Relaxed structures: NaMg2AlS4

Films of NaMg2AlS4 with (100) faces were cut to different thicknesses. Each has the bulk's composition, and bare surfaces. Indices refer to the conventional cell of the ordered crystal (I-42m). The in-plane lattice was held at the bulk's, and all atoms relaxed.

NaMg2AlS4 (I-42m), relaxed in HSE06:
{"group": "I-42m", "cell": {"a": 5.963, "c": 10.238}, "sites": [["Al", "2b", 0, 0, 0.5], ["Mg", "4d", 0, 0.5, 0.25], ["Na", "2a", 0, 0, 0], ["S", "8i", 0.2179, 0.2179, 0.6275]]}

NaMg2AlS4 (I-42m), relaxed in r2SCAN+rVV10:
{"group": "I-42m", "cell": {"a": 5.996, "c": 9.976}, "sites": [["Al", "2b", 0, 0, 0.5], ["Mg", "4d", 0, 0.5, 0.25], ["Na", "2a", 0, 0, 0], ["S", "8i", 0.2187, 0.2187, 0.6277]]}

The (100) surface of NaMg2AlS4 (I-42m), 6.0 Å film, relaxed in HSE06:
16
Lattice="10.2374 0 0 0 5.9655 0 0 0 18.6383" pbc="T T F"
S 8.611 1.961 6.582
S 1.627 4.004 6.582
Na 5.119 2.983 7.259
Al 0 2.983 7.645
Mg 8.232 0.502 8.344
Mg 2.005 5.464 8.344
S 1.059 1.56 9.238
S 9.179 4.405 9.238
S 6.178 1.423 9.401
S 4.06 4.543 9.401
Mg 3.113 2.481 10.294
Mg 7.124 3.484 10.294
Al 5.119 0 10.993
Na 0 0 11.379
S 3.492 1.021 12.057
S 6.745 4.944 12.057

The (100) surface of NaMg2AlS4 (I-42m), 6.0 Å film, relaxed in PBEsol:
16
Lattice="9.9312 0 0 0 6.0162 0 0 0 18.6383" pbc="T T F"
S 8.204 2.063 6.604
S 1.727 3.954 6.604
Na 4.966 3.008 7.148
Al 0 3.008 7.595
Mg 8.078 0.612 8.442
Mg 1.853 5.404 8.442
S 0.942 1.536 9.21
S 8.989 4.48 9.21
S 5.907 1.472 9.428
S 4.024 4.544 9.428
Mg 3.113 2.396 10.196
Mg 6.818 3.62 10.196
Al 4.966 0 11.043
Na 0 0 11.49
S 3.238 0.945 12.035
S 6.693 5.071 12.035

The (100) surface of NaMg2AlS4 (I-42m), 6.0 Å film, relaxed in r2SCAN:
16
Lattice="10.1515 0 0 0 5.9795 0 0 0 18.6383" pbc="T T F"
S 8.512 1.976 6.568
S 1.639 4.004 6.568
Na 5.076 2.99 7.227
Al 0 2.99 7.621
Mg 8.175 0.525 8.354
Mg 1.976 5.454 8.354
S 1.039 1.556 9.22
S 9.113 4.423 9.22
S 6.114 1.433 9.418
S 4.037 4.546 9.418
Mg 3.1 2.464 10.284
Mg 7.052 3.515 10.284
Al 5.076 0 11.018
Na 0 0 11.412
S 3.436 1.014 12.071
S 6.715 4.965 12.071

The (100) surface of NaMg2AlS4 (I-42m), 6.0 Å film, relaxed in r2SCAN+rVV10:
16
Lattice="9.979 0 0 0 5.9946 0 0 0 18.6383" pbc="T T F"
S 8.299 2.016 6.571
S 1.68 3.979 6.571
Na 4.99 2.997 7.174
Al 0 2.997 7.591
Mg 8.07 0.57 8.387
Mg 1.909 5.425 8.387
S 0.986 1.544 9.199
S 8.993 4.451 9.199
S 5.976 1.454 9.439
S 4.003 4.541 9.439
Mg 3.081 2.428 10.251
Mg 6.898 3.567 10.251
Al 4.99 0 11.047
Na 0 0 11.464
S 3.309 0.982 12.067
S 6.67 5.013 12.067

The (100) surface of NaMg2AlS4 (I-42m), 9.0 Å film, relaxed in HSE06:
24
Lattice="10.2374 0 0 0 5.9655 0 0 0 21.6464" pbc="T T F"
S 8.77 1.802 6.476
S 1.468 4.163 6.476
Al 0 2.983 7.606
Na 5.119 2.983 7.672
Mg 8.187 0.335 8.147
Mg 2.05 5.63 8.147
S 1.256 1.694 9.144
S 8.981 4.272 9.144
S 6.378 1.33 9.497
S 3.859 4.636 9.497
Na 0 0 10.823
Al 5.119 0 10.823
Mg 2.553 2.983 10.823
Mg 7.684 2.983 10.823
S 3.859 1.33 12.149
S 6.378 4.636 12.149
S 8.981 1.694 12.502
S 1.256 4.272 12.502
Mg 2.05 0.335 13.499
Mg 8.187 5.63 13.499
Al 0 2.983 14.04
Na 5.119 2.983 13.975
S 1.468 1.802 15.17
S 8.77 4.163 15.17

The (100) surface of NaMg2AlS4 (I-42m), 9.0 Å film, relaxed in PBEsol:
24
Lattice="9.9312 0 0 0 6.0162 0 0 0 21.6464" pbc="T T F"
S 8.414 1.865 6.403
S 1.518 4.151 6.403
Al 0 3.008 7.516
Na 4.966 3.008 7.633
Mg 8.013 0.393 8.137
Mg 1.918 5.623 8.137
S 1.156 1.686 9.096
S 8.775 4.33 9.096
S 6.215 1.358 9.508
S 3.717 4.658 9.508
Na 0 0 10.823
Al 4.966 0 10.823
Mg 2.411 3.008 10.823
Mg 7.52 3.008 10.823
S 3.717 1.358 12.138
S 6.215 4.658 12.138
S 8.775 1.686 12.551
S 1.156 4.33 12.551
Mg 1.918 0.393 13.509
Mg 8.013 5.623 13.509
Na 4.966 3.008 14.013
Al 0 3.008 14.13
S 1.518 1.865 15.243
S 8.414 4.151 15.243

The (100) surface of NaMg2AlS4 (I-42m), 9.0 Å film, relaxed in r2SCAN:
24
Lattice="10.1515 0 0 0 5.9795 0 0 0 21.6464" pbc="T T F"
S 8.678 1.814 6.459
S 1.474 4.165 6.459
Al 0 2.99 7.589
Na 5.076 2.99 7.633
Mg 8.119 0.342 8.137
Mg 2.033 5.638 8.137
S 1.241 1.692 9.134
S 8.911 4.287 9.134
S 6.323 1.339 9.496
S 3.828 4.641 9.496
Na 0 0 10.823
Al 5.076 0 10.823
Mg 2.527 2.99 10.823
Mg 7.625 2.99 10.823
S 3.828 1.339 12.151
S 6.323 4.641 12.151
S 8.911 1.692 12.512
S 1.241 4.287 12.512
Mg 2.033 0.342 13.509
Mg 8.119 5.638 13.509
Na 5.076 2.99 14.013
Al 0 2.99 14.057
S 1.474 1.814 15.188
S 8.678 4.165 15.188

The (100) surface of NaMg2AlS4 (I-42m), 9.0 Å film, relaxed in r2SCAN+rVV10:
24
Lattice="9.979 0 0 0 5.9946 0 0 0 21.6464" pbc="T T F"
S 8.497 1.829 6.433
S 1.482 4.166 6.433
Al 0 2.997 7.559
Na 4.99 2.997 7.595
Mg 7.992 0.355 8.131
Mg 1.987 5.639 8.131
S 1.205 1.689 9.118
S 8.774 4.305 9.118
S 6.218 1.352 9.497
S 3.761 4.643 9.497
Na 0 0 10.823
Al 4.99 0 10.823
Mg 2.468 2.997 10.823
Mg 7.511 2.997 10.823
S 3.761 1.352 12.149
S 6.218 4.643 12.149
S 8.774 1.689 12.529
S 1.205 4.305 12.529
Mg 1.987 0.355 13.516
Mg 7.992 5.639 13.516
Al 0 2.997 14.087
Na 4.99 2.997 14.051
S 1.482 1.829 15.213
S 8.497 4.166 15.213

The (100) surface of NaMg2AlS4 (I-42m), 12.0 Å film, relaxed in HSE06:
32
Lattice="10.2374 0 0 0 5.9655 0 0 0 24.6545" pbc="T T F"
S 8.681 1.883 6.518
S 1.557 4.083 6.518
Al 0 2.983 7.604
Na 5.119 2.983 7.574
Mg 8.261 0.424 8.255
Mg 1.976 5.542 8.255
S 1.105 1.613 9.192
S 9.132 4.352 9.192
S 6.357 1.395 9.506
S 3.88 4.571 9.506
Al 5.119 0 10.805
Mg 2.522 2.881 10.765
Mg 7.716 3.085 10.765
Na 0 0 11.132
S 3.723 1.201 12.096
S 6.514 4.765 12.096
S 8.842 1.782 12.559
S 1.396 4.183 12.559
Na 5.119 2.983 13.523
Al 0 2.983 13.85
Mg 7.641 0.102 13.889
Mg 2.597 5.864 13.889
S 1.238 1.588 15.148
S 8.999 4.378 15.148
S 6.224 1.369 15.462
S 4.014 4.596 15.462
Mg 3.142 2.559 16.4
Mg 7.095 3.407 16.4
Na 0 0 17.08
Al 5.119 0 17.051
S 3.562 1.1 18.137
S 6.676 4.866 18.137

The (100) surface of NaMg2AlS4 (I-42m), 12.0 Å film, relaxed in PBEsol:
32
Lattice="9.9312 0 0 0 6.0162 0 0 0 24.6545" pbc="T T F"
S 8.274 1.99 6.496
S 1.658 4.027 6.496
Al 0 3.008 7.501
Na 4.966 3.008 7.469
Mg 8.191 0.561 8.34
Mg 1.741 5.455 8.34
S 0.893 1.57 9.176
S 9.038 4.447 9.176
S 6.179 1.445 9.495
S 3.752 4.571 9.495
Mg 2.383 2.876 10.717
Mg 7.549 3.14 10.717
Al 4.966 0 10.77
Na 0 0 11.291
S 3.542 1.172 12.058
S 6.389 4.844 12.058
S 8.508 1.836 12.597
S 1.424 4.181 12.597
Na 4.966 3.008 13.364
Mg 7.348 0.132 13.938
Al 0 3.008 13.884
Mg 2.583 5.884 13.938
S 1.214 1.563 15.159
S 8.717 4.453 15.159
S 5.859 1.438 15.478
S 4.072 4.578 15.478
Mg 3.225 2.447 16.315
Mg 6.706 3.569 16.315
Na 0 0 17.186
Al 4.966 0 17.154
S 3.308 1.018 18.159
S 6.623 4.998 18.159

The (100) surface of NaMg2AlS4 (I-42m), 12.0 Å film, relaxed in r2SCAN:
32
Lattice="10.1515 0 0 0 5.9795 0 0 0 24.6545" pbc="T T F"
S 8.591 1.892 6.497
S 1.561 4.088 6.497
Na 5.076 2.99 7.529
Al 0 2.99 7.579
Mg 8.201 0.441 8.253
Mg 1.95 5.538 8.253
S 1.085 1.61 9.178
S 9.066 4.369 9.178
S 6.298 1.406 9.503
S 3.854 4.573 9.503
Al 5.076 0 10.804
Mg 2.499 2.882 10.757
Mg 7.652 3.098 10.757
Na 0 0 11.134
S 3.684 1.2 12.099
S 6.467 4.779 12.099
S 8.76 1.789 12.555
S 1.392 4.19 12.555
Na 5.076 2.99 13.52
Mg 7.575 0.108 13.897
Al 0 2.99 13.85
Mg 2.576 5.872 13.897
S 1.222 1.584 15.151
S 8.93 4.396 15.151
S 6.161 1.38 15.477
S 3.99 4.6 15.477
Mg 3.125 2.548 16.401
Mg 7.026 3.431 16.401
Na 0 0 17.126
Al 5.076 0 17.075
S 3.515 1.098 18.157
S 6.636 4.882 18.157

The (100) surface of NaMg2AlS4 (I-42m), 12.0 Å film, relaxed in r2SCAN+rVV10:
32
Lattice="9.979 0 0 0 5.9946 0 0 0 24.6545" pbc="T T F"
S 8.376 1.937 6.486
S 1.603 4.057 6.486
Al 0 2.997 7.536
Na 4.99 2.997 7.469
Mg 8.127 0.494 8.283
Mg 1.852 5.5 8.283
S 0.995 1.588 9.169
S 8.984 4.406 9.169
S 6.192 1.428 9.501
S 3.787 4.567 9.501
Mg 2.433 2.874 10.737
Mg 7.546 3.12 10.737
Al 4.99 0 10.792
Na 0 0 11.195
S 3.593 1.188 12.087
S 6.386 4.807 12.087
S 8.583 1.809 12.567
S 1.396 4.185 12.567
Na 4.99 2.997 13.46
Mg 7.423 0.123 13.918
Al 0 2.997 13.862
Mg 2.556 5.872 13.918
S 1.203 1.57 15.153
S 8.776 4.425 15.153
S 5.984 1.409 15.485
S 3.995 4.586 15.485
Mg 3.138 2.503 16.371
Mg 6.841 3.492 16.371
Al 4.99 0 17.118
Na 0 0 17.186
S 3.387 1.06 18.169
S 6.592 4.935 18.169

The (100) surface of NaMg2AlS4 (I-42m), 15.0 Å film, relaxed in HSE06:
40
Lattice="10.2374 0 0 0 5.9655 0 0 0 27.6626" pbc="T T F"
S 8.718 1.852 6.516
S 1.519 4.113 6.516
Al 0 2.983 7.626
Na 5.119 2.983 7.623
Mg 8.238 0.383 8.223
Mg 2 5.583 8.223
S 1.162 1.646 9.197
S 9.076 4.32 9.197
S 6.371 1.362 9.508
S 3.867 4.603 9.508
Al 5.119 0 10.818
Mg 2.546 2.922 10.801
Mg 7.691 3.043 10.801
Na 0 0 11.042
S 3.812 1.281 12.126
S 6.425 4.685 12.126
S 8.879 1.717 12.549
S 1.359 4.248 12.549
Mg 2.591 0 13.831
Mg 7.647 0 13.831
Al 0 2.983 13.831
Na 5.119 2.983 13.831
S 1.359 1.717 15.114
S 8.879 4.248 15.114
S 6.425 1.281 15.536
S 3.812 4.685 15.536
Na 0 0 16.62
Al 5.119 0 16.845
Mg 7.691 2.922 16.862
Mg 2.546 3.043 16.862
S 3.867 1.362 18.154
S 6.371 4.603 18.154
S 9.076 1.646 18.465
S 1.162 4.32 18.465
Mg 2 0.383 19.439
Mg 8.238 5.583 19.439
Al 0 2.983 20.037
Na 5.119 2.983 20.039
S 1.519 1.852 21.146
S 8.718 4.113 21.146

The (100) surface of NaMg2AlS4 (I-42m), 15.0 Å film, relaxed in PBEsol:
40
Lattice="9.9312 0 0 0 6.0162 0 0 0 27.6626" pbc="T T F"
S 8.331 1.939 6.445
S 1.6 4.077 6.445
Al 0 3.008 7.501
Na 4.966 3.008 7.51
Mg 8.126 0.495 8.251
Mg 1.805 5.521 8.251
S 0.997 1.612 9.141
S 8.934 4.404 9.141
S 6.19 1.399 9.482
S 3.741 4.617 9.482
Mg 2.426 2.924 10.741
Mg 7.506 3.093 10.741
Al 4.966 0 10.788
Na 0 0 11.099
S 3.672 1.295 12.1
S 6.26 4.721 12.1
S 8.586 1.746 12.54
S 1.346 4.27 12.54
Mg 2.523 0 13.831
Mg 7.408 0 13.831
Al 0 3.008 13.831
Na 4.966 3.008 13.831
S 1.346 1.746 15.123
S 8.586 4.27 15.123
S 6.26 1.295 15.563
S 3.672 4.721 15.563
Na 0 0 16.563
Al 4.966 0 16.874
Mg 7.506 2.924 16.921
Mg 2.426 3.093 16.921
S 3.741 1.399 18.181
S 6.19 4.617 18.181
S 8.934 1.612 18.521
S 0.997 4.404 18.521
Mg 1.805 0.495 19.412
Mg 8.126 5.521 19.412
Al 0 3.008 20.162
Na 4.966 3.008 20.152
S 1.6 1.939 21.218
S 8.331 4.077 21.218

The (100) surface of NaMg2AlS4 (I-42m), 15.0 Å film, relaxed in r2SCAN:
40
Lattice="10.1515 0 0 0 5.9795 0 0 0 27.6626" pbc="T T F"
S 8.627 1.864 6.49
S 1.525 4.115 6.49
Al 0 2.99 7.599
Na 5.076 2.99 7.574
Mg 8.17 0.394 8.209
Mg 1.982 5.585 8.209
S 1.147 1.643 9.177
S 9.005 4.337 9.177
S 6.312 1.372 9.5
S 3.84 4.607 9.5
Al 5.076 0 10.813
Mg 2.522 2.927 10.789
Mg 7.629 3.053 10.789
Na 0 0 11.032
S 3.776 1.285 12.124
S 6.375 4.694 12.124
S 8.804 1.721 12.541
S 1.347 4.259 12.541
Mg 2.566 0 13.831
Mg 7.586 0 13.831
Al 0 2.99 13.831
Na 5.076 2.99 13.831
S 1.347 1.721 15.121
S 8.804 4.259 15.121
S 6.375 1.285 15.538
S 3.776 4.694 15.538
Na 0 0 16.631
Al 5.076 0 16.849
Mg 7.629 2.927 16.873
Mg 2.522 3.053 16.873
S 3.84 1.372 18.163
S 6.312 4.607 18.163
S 9.005 1.643 18.486
S 1.147 4.337 18.486
Mg 1.982 0.394 19.454
Mg 8.17 5.585 19.454
Al 0 2.99 20.064
Na 5.076 2.99 20.088
S 1.525 1.864 21.172
S 8.627 4.115 21.172

The (100) surface of NaMg2AlS4 (I-42m), 15.0 Å film, relaxed in r2SCAN+rVV10:
40
Lattice="9.979 0 0 0 5.9946 0 0 0 27.6626" pbc="T T F"
S 8.428 1.894 6.464
S 1.551 4.1 6.464
Na 4.99 2.997 7.517
Al 0 2.997 7.556
Mg 8.06 0.425 8.209
Mg 1.919 5.569 8.209
S 1.091 1.63 9.154
S 8.889 4.364 9.154
S 6.201 1.388 9.493
S 3.778 4.607 9.493
Al 4.99 0 10.807
Mg 2.467 2.926 10.77
Mg 7.512 3.069 10.77
Na 0 0 11.042
S 3.701 1.29 12.12
S 6.278 4.704 12.12
S 8.647 1.728 12.535
S 1.332 4.267 12.535
Mg 2.521 0 13.831
Mg 7.458 0 13.831
Al 0 2.997 13.831
Na 4.99 2.997 13.831
S 1.332 1.728 15.127
S 8.647 4.267 15.127
S 6.278 1.29 15.543
S 3.701 4.704 15.543
Na 0 0 16.621
Al 4.99 0 16.855
Mg 7.512 2.926 16.893
Mg 2.467 3.069 16.893
S 3.778 1.388 18.169
S 6.201 4.607 18.169
S 8.889 1.63 18.509
S 1.091 4.364 18.509
Mg 1.919 0.425 19.453
Mg 8.06 5.569 19.453
Al 0 2.997 20.107
Na 4.99 2.997 20.146
S 1.551 1.894 21.198
S 8.428 4.1 21.198
